MgTa2S6 (C2/m)

MgTa2S6 was modelled from MgV2O6 (C2/m) by replacing O by S, then replacing V by Ta.

Structure relaxed by PBEsol in our DFT code. Also run on that structure: the hybrid HSE06 (VASP). Relaxed separately: the machine-learned potential MACE-MPA-0.

Computing times, on virtual CPUs of a shared Intel Xeon server
Method | k-points | One run
PBEsol (our DFT code) | 6×6×3 | 57 s on 1 CPU
r2SCAN (our DFT code) | 6×6×3 | 58 s on 1 CPU
MS0 (VASP) | 6×6×3 | not given
B1WC (VASP) | 4×4×2 | not given
HSE06 (VASP) | 4×4×2 | not given
MACE-MPA-0 | n/a | under 1 s on 1 CPU
One run is the wall time to compute the 9-atom cell from scratch, at fixed geometry with those k-points, plus any analysis of its bands, orbitals and charges, which differs between methods.

The formation energy's elemental references include the S8 molecule.

The crystal is monoclinic (C2/m). Its primitive cell in POSCAR format:
MgTa2S6
1.0
-2.2288 -5.9557 -0.015
2.2288 -5.9557 -0.015
0 1.6495 8.4891
S Mg Ta
6 1 2
Direct
0.0575 0.0575 0.7377
0.9425 0.9425 0.2623
0.2322 0.2322 0.3962
0.7678 0.7678 0.6038
0.3625 0.3625 0.9177
0.6375 0.6375 0.0823
0 0 0
0.2329 0.2329 0.6912
0.7671 0.7671 0.3088

Mg has 6 S at 2.49 to 2.78 Å; Ta has 5 S at 2.20 to 2.55 Å.

At 0 K, PBEsol finds almost no stiffness against one strain, though r2SCAN in our DFT code finds no imaginary vibration at the zone centre.

Band gap (eV): PBEsol gives 1.46, HSE06 gives 2.34
Formation energy (eV/atom): PBEsol gives −0.850, MACE-MPA-0 gives −0.822
Volume per atom (Å³): PBEsol gives 25.03, MACE-MPA-0 gives 26.72
Mean static permittivity: PBEsol gives 16.7
Bulk modulus (GPa): MACE-MPA-0 gives 27
Harmonic-mean electron mass (m_e): PBEsol gives 1.231

In PBEsol the gap is nearly direct; the valence edge is mainly S p; the conduction edge is mainly Ta d.